Relaxed structures: Pt5PdGe2Si

In Pt5PdGe2Si at 3 GPa, every Pt atom was replaced by Co, Ni, Ru or Ir. Each began in the structure of Pt5PdGe2Si, and the atoms and the lattice relaxed at 3 GPa within its symmetry.

Pt5PdGe2Si (Amm2), at 3 GPa, relaxed in PBEsol (VASP):
{"group": "Amm2", "cell": {"a": 3.535, "b": 11.359, "c": 6.559}, "sites": [["Ge", "4d", 0, 0.1682, 0.5004], ["Pd", "2b", 0.5, 0, 0.3882], ["Pt", "2a", 0, 0, 0.7355], ["Pt", "4d", 0, 0.1302, 0.133], ["Pt", "4e", 0.5, 0.1919, 0.8045], ["Si", "2b", 0.5, 0, 0.0003]]}

Co5PdGe2Si (Amm2), at 3 GPa, spin-polarized, relaxed in PBEsol (VASP):
{"group": "Amm2", "cell": {"a": 3.463, "b": 10.417, "c": 5.86}, "sites": [["Co", "2a", 0, 0, 0.2494], ["Co", "4d", 0, 0.1221, 0.8788], ["Co", "4e", 0.5, 0.1989, 0.1955], ["Ge", "4d", 0, 0.1728, 0.4952], ["Pd", "2b", 0.5, 0, 0.5985], ["Si", "2b", 0.5, 0, 0.0132]]}

Ni5PdGe2Si (Amm2), at 3 GPa, relaxed in PBEsol (VASP):
{"group": "Amm2", "cell": {"a": 3.254, "b": 10.704, "c": 6.099}, "sites": [["Ge", "4d", 0, 0.1726, 0.4968], ["Ni", "2a", 0, 0, 0.2543], ["Ni", "4d", 0, 0.1272, 0.8755], ["Ni", "4e", 0.5, 0.1931, 0.1942], ["Pd", "2b", 0.5, 0, 0.6057], ["Si", "2b", 0.5, 0, 0.0071]]}

Ru5PdGe2Si (Amm2), at 3 GPa, relaxed in PBEsol (VASP):
{"group": "Amm2", "cell": {"a": 3.726, "b": 10.941, "c": 6.091}, "sites": [["Ge", "4d", 0, 0.1713, 0.4942], ["Pd", "2b", 0.5, 0, 0.6039], ["Ru", "2a", 0, 0, 0.2562], ["Ru", "4d", 0, 0.1225, 0.8739], ["Ru", "4e", 0.5, 0.2004, 0.1944], ["Si", "2b", 0.5, 0, 0.0148]]}

Ir5PdGe2Si (Amm2), at 3 GPa, relaxed in PBEsol (VASP):
{"group": "Amm2", "cell": {"a": 3.698, "b": 11.072, "c": 6.265}, "sites": [["Ge", "4d", 0, 0.1674, 0.4971], ["Ir", "2a", 0, 0, 0.2489], ["Ir", "4d", 0, 0.1291, 0.8708], ["Ir", "4e", 0.5, 0.1914, 0.2063], ["Pd", "2b", 0.5, 0, 0.6031], ["Si", "2b", 0.5, 0, 0.9997]]}
